Computed properties of Cd7ZnSeTe7 (R3m)

The starting structure is that of CdTe (F-43m), with 1/8 of the Te replaced by Se and 1/8 of the Cd replaced by Zn in one ordered arrangement.

r2SCAN: meta-GGA DFT (VASP), gave the structure
HSE06: hybrid DFT (VASP), at the r2SCAN geometry
PBEsol: plane-wave DFT (Quantum ESPRESSO), relaxed for itself

Computing times, on virtual CPUs of a shared Intel Xeon server
Method | k-points | One run
r2SCAN (VASP) | 7×7×7 | not given
PBEsol (Quantum ESPRESSO) | 7×7×7 | 8.5 min on 16 CPUs
HSE06 (VASP) | 4×4×4 | not given
One run is the wall time to compute the 16-atom cell from scratch, at fixed geometry with those k-points, plus any analysis of its bands, orbitals and charges, which differs between methods.

Spin-orbit coupling is left out of the properties listed below, though the crystal holds Te.

The crystal is trigonal (R3m). Its primitive cell in POSCAR format:
Cd7ZnSeTe7
1.0
-2.2795 3.9482 0
-2.2795 -3.9482 0
2.2795 -1.3161 29.853
Zn Se Cd Te
1 1 7 7
Direct
0.0027 0.5013 0.504
0.8102 0.9051 0.7154
0.9984 0.9992 0.9976
0.7508 0.3754 0.1262
0.5031 0.7516 0.2547
0.2556 0.1278 0.3834
0.7509 0.8754 0.6263
0.4935 0.2467 0.7402
0.246 0.623 0.8691
0.0616 0.0308 0.0924
0.814 0.407 0.2209
0.5663 0.7832 0.3495
0.3189 0.1595 0.4784
0.0619 0.5309 0.5928
0.5569 0.2785 0.8354
0.3092 0.6546 0.9638

Property | Method and value
Band gap (eV) | r2SCAN gives 0.86, HSE06 gives 1.25, PBEsol gives 0.36
Formation energy (eV/atom) | r2SCAN gives −0.573, PBEsol gives −0.381
Volume per atom (Å³) | r2SCAN gives 33.58, PBEsol gives 32.75
Harmonic-mean electron mass (m_e) | r2SCAN gives 0.104

In r2SCAN the gap is direct; the valence edge is mainly Te p; the conduction edge is mainly Cd s and Te s.

At 0 K, the machine-learned potential MACE-MPA-0 finds no imaginary vibration in a supercell of 64 atoms.